Relaxed structures: TiNi2Cu

In TiNi2Cu, every Ti atom was replaced by Zr, Hf or Ta. Each began in the structure of TiNi2Cu, and the atoms and the lattice relaxed within its symmetry.

TiNi2Cu (P4/mmm), relaxed in OFR2 (VASP):
{"group": "P4/mmm", "cell": {"a": 3.032, "c": 5.173}, "sites": [["Cu", "1b", 0, 0, 0.5], ["Ni", "2h", 0.5, 0.5, 0.2566], ["Ti", "1a", 0, 0, 0]]}

ZrNi2Cu (P4/mmm), unstable to distortion according to a learned potential, relaxed in PBEsol (our DFT code):
{"group": "P4/mmm", "cell": {"a": 3.174, "c": 5.304}, "sites": [["Cu", "1b", 0, 0, 0.5], ["Ni", "2h", 0.5, 0.5, 0.2711], ["Zr", "1a", 0, 0, 0]]}

ZrNi2Cu (P4/mmm), unstable to distortion according to a learned potential, relaxed in OFR2 (VASP):
{"group": "P4/mmm", "cell": {"a": 3.179, "c": 5.312}, "sites": [["Cu", "1b", 0, 0, 0.5], ["Ni", "2h", 0.5, 0.5, 0.2718], ["Zr", "1a", 0, 0, 0]]}

HfNi2Cu (P4/mmm), relaxed in PBEsol (our DFT code):
{"group": "P4/mmm", "cell": {"a": 3.151, "c": 5.288}, "sites": [["Cu", "1b", 0, 0, 0.5], ["Hf", "1a", 0, 0, 0], ["Ni", "2h", 0.5, 0.5, 0.269]]}

HfNi2Cu (P4/mmm), relaxed in OFR2 (VASP):
{"group": "P4/mmm", "cell": {"a": 3.15, "c": 5.284}, "sites": [["Cu", "1b", 0, 0, 0.5], ["Hf", "1a", 0, 0, 0], ["Ni", "2h", 0.5, 0.5, 0.2687]]}

TaNi2Cu (P4/mmm), relaxed in PBEsol (our DFT code):
{"group": "P4/mmm", "cell": {"a": 3.044, "c": 5.383}, "sites": [["Cu", "1b", 0, 0, 0.5], ["Ni", "2h", 0.5, 0.5, 0.2676], ["Ta", "1a", 0, 0, 0]]}

TaNi2Cu (P4/mmm), relaxed in OFR2 (VASP):
{"group": "P4/mmm", "cell": {"a": 3.046, "c": 5.388}, "sites": [["Cu", "1b", 0, 0, 0.5], ["Ni", "2h", 0.5, 0.5, 0.2677], ["Ta", "1a", 0, 0, 0]]}

ZrNi2Cu (P4/mmm), held on the lattice of TiNi2Cu, relaxed in r2SCAN (our DFT code):
{"group": "P4/mmm", "cell": {"a": 3.039, "c": 5.195}, "sites": [["Cu", "1b", 0, 0, 0.5], ["Ni", "2h", 0.5, 0.5, 0.2738], ["Zr", "1a", 0, 0, 0]]}

ZrNi2Cu (P4/mmm), held on the lattice of TiNi2Cu, relaxed in PBEsol (our DFT code):
{"group": "P4/mmm", "cell": {"a": 3.029, "c": 5.166}, "sites": [["Cu", "1b", 0, 0, 0.5], ["Ni", "2h", 0.5, 0.5, 0.2727], ["Zr", "1a", 0, 0, 0]]}

ZrNi2Cu (P4/mmm), held on the lattice of TiNi2Cu, relaxed in OFR2 (VASP):
{"group": "P4/mmm", "cell": {"a": 3.032, "c": 5.173}, "sites": [["Cu", "1b", 0, 0, 0.5], ["Ni", "2h", 0.5, 0.5, 0.2735], ["Zr", "1a", 0, 0, 0]]}
